Y5Sc3As4P4 (C2/m)

This crystal was derived from Y5Sc3As8 (R-3m) by replacing 50% of the As by P in an ordered pattern.

Method
We optimised the atoms and lattice with plane-wave r2SCAN in VASP, keeping the symmetry. For comparison we relaxed it with PBEsol (VASP) and the machine-learned potential PET-OMAD-S.

Computing times, on virtual CPUs of a shared Intel Xeon server
Method | k-points | One run
r2SCAN (VASP) | 4×4×4 | 3.8 min on 6 CPUs
PBEsol (VASP) | 4×4×4 | 5.6 min on 2 CPUs
mBJ (VASP) | 4×4×4 | 30 min on 4 CPUs
HSE06 (VASP) | 2×2×2 | 7.9 min on 16 CPUs
N12-SX (VASP) | 2×2×2 | 9.6 min on 16 CPUs
PET-OMAD-S | n/a | under 1 s on 1 CPU
One run is the wall time to compute the 16-atom cell from scratch, at fixed geometry with those k-points, plus any analysis of its bands, orbitals and charges, which differs between methods. Semilocal runs correct the energies, forces and stresses of HSE06 (VASP) and N12-SX (VASP) for a coarse k-mesh, and a single run's time leaves them out.

The formation energy's elemental references include orthorhombic P.

Properties
Property | r2SCAN | PBEsol | PET-OMAD-S
Formation energy (eV/atom) | −1.757 | −1.546 | −1.557
Volume per atom (Å³) | 22.30 | 21.42 | 21.43
Bulk modulus (GPa) | 88 | 91 | 90
Shear modulus (GPa) | 61 | 58 | 55
Debye temperature from elasticity (K) | 423 | 409 | 401

It has no band gap in r2SCAN. It has none in HSE06 or N12-SX either. LDA in the program GPAW has no result, as it didn't converge within the allowed steps.

Stability
At 0 K, PET-OMAD-S finds no imaginary vibration at the zone centre. Its r2SCAN energy of mixing from Y5Sc3As8 and Y5Sc3P8 in the R-3m structure is +7 meV/atom.

Structure
data_Y5Sc3As4P4
_symmetry_space_group_name_H-M 'C2/m'
_symmetry_Int_Tables_number 12
_cell_length_a 13.789
_cell_length_b 7.958
_cell_length_c 7.953
_cell_angle_alpha 90
_cell_angle_beta 125.16
_cell_angle_gamma 90
loop_
_atom_site_label
_atom_site_fract_x
_atom_site_fract_y
_atom_site_fract_z
Sc1 0.25 0.25 0.5
Sc2 0 0.5 0
As1 0.7449 0 0.2549
As2 0.25 0 0.2601
P1 0.0044 0.2546 0.2498
Y1 0 0 0
Y2 0 0.5 0.5
Y3 0.25 0.25 0
Y4 0 0 0.5